Triclinic BeZnSi2SbP3 from first principles

This crystal was modelled from BeZnSi2P4 (I-4) by replacing 25% of the P by Sb in an ordered pattern.

Method
PBEsol: plane-wave DFT, gave the structure
HSE06: hybrid DFT, relaxed for itself
PET-OMat-S: machine-learned potential, relaxed for itself

Computing times, on virtual CPUs of a shared AMD EPYC server
Method | k-points | One run
PBEsol | 7×7×7 | 1.9 min on 1 CPU
r2SCAN | 7×7×7 | 94 s on 1 CPU
LC-ωPBE | 3×3×3 | 82 s on 1 CPU
HSE06 | 3×3×3 | 60 s on 1 CPU
PET-OMat-S | n/a | under 1 s on 1 CPU
One run is the wall time to compute the 8-atom cell from scratch, at fixed geometry with those k-points, plus any analysis of its bands, orbitals and charges, which differs between methods. Semilocal runs correct the energies, forces and stresses of LC-ωPBE and HSE06 for a coarse k-mesh, and a single run's time leaves them out.

Spin-orbit coupling is left out of the properties listed below, though the crystal holds Sb. The formation energy's elemental references include orthorhombic P. The HSE06 k-mesh is coarse, which can put its gap about 0.05 eV off.

Properties
Property | PBEsol | HSE06 | PET-OMat-S
Band gap (eV) | 0.68 | 1.47 | n/a
Formation energy (eV/atom) | −0.197 | −0.261 | −0.203
Volume per atom (Å³) | 19.30 | 19.58 | 19.92
Bulk modulus (GPa) | 84 | n/a | 76

In PBEsol the gap is indirect; the valence edge is mainly P p and Sb p. LC-ωPBE typically makes a semiconductor's gap 4.5 eV too wide. The hybrid LC-ωPBE in a DFT program disagrees on the band gap, giving 5.70 eV.

Stability
At 0 K, PBEsol finds no imaginary vibration at the zone centre. Its PBEsol energy of mixing from BeZnSi2P4 and BeZnSi2Sb4 in the I-4 structure is +42 meV/atom.

Structure
data_BeZnSi2SbP3
_symmetry_space_group_name_H-M 'P1'
_symmetry_Int_Tables_number 1
_cell_length_a 5.373
_cell_length_b 5.399
_cell_length_c 6.503
_cell_angle_alpha 113.81
_cell_angle_beta 114.07
_cell_angle_gamma 90.16
loop_
_atom_site_label
_atom_site_fract_x
_atom_site_fract_y
_atom_site_fract_z
Be1 0.0305 0.9871 0.0192
Si1 0.4864 0.5223 0.0107
Si2 0.2237 0.7273 0.4881
Sb1 0.6418 0.1165 0.76
P1 0.3535 0.3715 0.2402
P2 0.1245 0.6442 0.7626
P3 0.8786 0.8668 0.2396
Zn1 0.7609 0.2643 0.4797